Crystal record: Pt2Pd2GeSn (Pmmm)

This crystal was built from Pt2Pd2GeSi (Pmmm; itself made from Pt2Si by substitution) by replacing Si by Sn.

The geometry is from PBEsol (VASP, 500 eV cutoff) under symmetry constraints. Values from the machine-learned potential SevenNet-l3i5 and SCAN (VASP) follow a separate relaxation.

Computing times, on virtual CPUs of a shared server
Method | k-points | One run
PBEsol (VASP) | 9×9×6 | 1.8 min on 2 CPUs
SCAN (VASP) | 9×9×6 | 2.4 min on 4 CPUs
SevenNet-l3i5 | n/a | under 1 s on 1 CPU
One run is the wall time to compute the 6-atom cell from scratch, at fixed geometry with those k-points, plus any analysis of its bands, orbitals and charges, which differs between methods.

The density of states is a broadened average over interpolated bands, and can be 20% or more from the value at the Fermi level itself.

Orthorhombic, Pmmm (No. 47), with a = 3.941 Å, b = 3.980 Å, c = 6.733 Å
Sn 1a (0, 0, 0)
Ge 1h (1/2, 1/2, 1/2)
Pd 2r (0, 1/2, 0.272)
Pt 2s (1/2, 0, 0.275)

Property | Method and value
Formation energy (eV/atom) | PBEsol gives −0.416, SevenNet-l3i5 gives −0.411, SCAN gives −0.489
Volume per atom (Å³) | PBEsol gives 17.60, SevenNet-l3i5 gives 18.42, SCAN gives 17.46
Bulk modulus (GPa) | SevenNet-l3i5 gives 120
Density of states at E_F (states/eV per atom) | PBEsol gives 0.27, SCAN gives 0.27

It has no band gap in PBEsol.

At 0 K, SevenNet-l3i5 finds it unstable, with imaginary vibration in a supercell of 48 atoms (down to 41i cm⁻¹).